Tetragonal Hf2MoNb2N5 from first principles

This crystal was built from Hf2ZrNb2N5 (I4mm; itself made from HfN by substitution) by replacing Zr by Mo.

How was it computed?
VASP relaxed the cell in PBE, with PBE PAW potentials (N, Nb_sv, Mo_sv, Hf_pv), a 520 eV cutoff, Gaussian smearing of 0.1 eV. A copy was also relaxed with the machine-learned potential PET-OMAD-S.

Computing times, on virtual CPUs of a shared server
Method | k-points | One run
PBE (VASP) | 10×10×10 | 2.6 min on 6 CPUs
r2SCAN (VASP) | 10×10×10 | 7.8 min on 4 CPUs
PET-OMAD-S | n/a | under 1 s on 1 CPU
One run is the wall time to compute the 10-atom cell from scratch, at fixed geometry with those k-points, plus any analysis of its bands, orbitals and charges, which differs between methods.

A machine-learned potential finds that this structure, once disturbed, distorts and gains at least 25 meV per atom. The density of states is a broadened average over interpolated bands, and can be 20% or more from the value at the Fermi level itself.

Where are the atoms?
The crystal is tetragonal (I4mm). Its primitive cell in POSCAR format:
Hf2MoNb2N5
1.0
0 0 3.137
0 -3.137 0
11.2615 1.5685 1.5685
N Mo Nb Hf
5 1 2 2
Direct
0.8957 0.1043 0.2085
0.3033 0.6967 0.3933
0.7005 0.2995 0.599
0.0969 0.9031 0.8063
0.504 0.496 0.9921
0.407 0.593 0.1861
0.9909 0.0091 0.0183
0.2 0.8 0.5999
0.7989 0.2011 0.4023
0.6029 0.3971 0.7943

What does the calculation predict?
Property | PBE | PET-OMAD-S
Formation energy (eV/atom) | −1.153 | −1.330
Volume per atom (Å³) | 11.08 | 10.77
Density of states at E_F (states/eV per atom) | 0.41 | n/a

It has no band gap in PBE, and the states at the Fermi level are mainly Mo d and Nb d.

What is known of its stability?
At 0 K, PET-OMAD-S finds it unstable, with imaginary vibration at the zone centre (down to 86i cm⁻¹).